Relaxed structures: Bi4InSbTe9

Sheets with different numbers of layers were taken from layered Bi4InSbTe9, stacked as in the bulk. Each sheet stands free in vacuum, and its atoms and in-plane lattice relaxed.

A sheet of Bi4InSbTe9 (Cm), 1 layer, relaxed in PBE+D3(BJ):
15
Lattice="4.3129 0 0 -2.1564 11.1815 0 0 0 20.4958" pbc="T T F"
Te 0 2.489 6.493
Te 2.156 6.184 6.537
Te 0 9.922 6.478
Bi 2.156 1.225 8.245
Bi 0 4.956 8.293
Bi 2.156 8.707 8.265
Te 0 0.05 10.333
Te 0 7.467 10.291
Te 2.156 3.642 10.396
In 0 2.478 12.31
Bi 2.156 6.226 12.34
Sb 0 9.977 12.286
Te 2.156 1.253 13.867
Te 0 4.883 14.005
Te 2.156 8.811 14.006

A sheet of Bi4InSbTe9 (Cm), 2 layers, relaxed in PBE+D3(BJ):
30
Lattice="4.3296 0 0 -2.1648 11.2152 0 0 0 30.5201" pbc="T T F"
Te 0 2.505 6.479
Te 2.165 6.206 6.525
Te 0 9.967 6.451
Bi 2.165 1.241 8.222
Bi 2.165 8.751 8.226
Bi 0 4.981 8.273
Te 0 0.05 10.307
Te 0 7.512 10.255
Te 2.165 3.652 10.367
In 0 2.495 12.276
Bi 2.165 6.257 12.277
Sb 0 10.024 12.252
Te 2.165 1.268 13.843
Te 0 4.931 13.952
Te 2.165 8.824 13.969
Te 0 0.067 16.55
Te 2.165 3.779 16.586
Te 0 7.52 16.565
Bi 0 2.532 18.347
Bi 2.165 6.285 18.339
Bi 0 10.043 18.323
Te 2.165 8.797 20.341
Te 2.165 1.343 20.401
Te 0 4.98 20.434
Sb 0 0.091 22.349
In 2.165 3.79 22.35
Bi 0 7.554 22.392
Te 0 2.569 23.906
Te 2.165 6.202 24.042
Te 0 10.14 24.06
